Relaxed structures: Fe6Pt5Ni

In Fe6Pt5Ni, every Pt atom was replaced by Mn, Co or Pd. Each began in the structure of Fe6Pt5Ni, and the atoms and the lattice relaxed within its symmetry.

Fe6Co5Ni (Immm), spin-polarized, relaxed in r2SCAN:
{"group": "Immm", "cell": {"a": 4.016, "b": 5.681, "c": 12.035}, "sites": [["Co", "2c", 0, 0, 0.5], ["Co", "4i", 0, 0, 0.1648], ["Co", "4j", 0, 0.5, 0.1668], ["Fe", "4g", 0, 0.2533, 0], ["Fe", "8l", 0, 0.2485, 0.3322], ["Ni", "2b", 0, 0.5, 0.5]]}

Fe6Mn5Ni (Immm), held on the lattice of Fe6Pt5Ni, spin-polarized, relaxed in PBEsol:
{"group": "Immm", "cell": {"a": 3.744, "b": 7.418, "c": 11.241}, "sites": [["Fe", "4g", 0, 0.2528, 0], ["Fe", "8l", 0, 0.2498, 0.3317], ["Mn", "2c", 0, 0, 0.5], ["Mn", "4i", 0, 0, 0.1623], ["Mn", "4j", 0, 0.5, 0.166], ["Ni", "2b", 0, 0.5, 0.5]]}

Fe6Mn5Ni (Immm), held on the lattice of Fe6Pt5Ni, spin-polarized, relaxed in r2SCAN:
{"group": "Immm", "cell": {"a": 3.812, "b": 7.419, "c": 11.465}, "sites": [["Fe", "4g", 0, 0.2497, 0], ["Fe", "8l", 0, 0.2478, 0.3316], ["Mn", "2c", 0, 0, 0.5], ["Mn", "4i", 0, 0, 0.1614], ["Mn", "4j", 0, 0.5, 0.1649], ["Ni", "2b", 0, 0.5, 0.5]]}
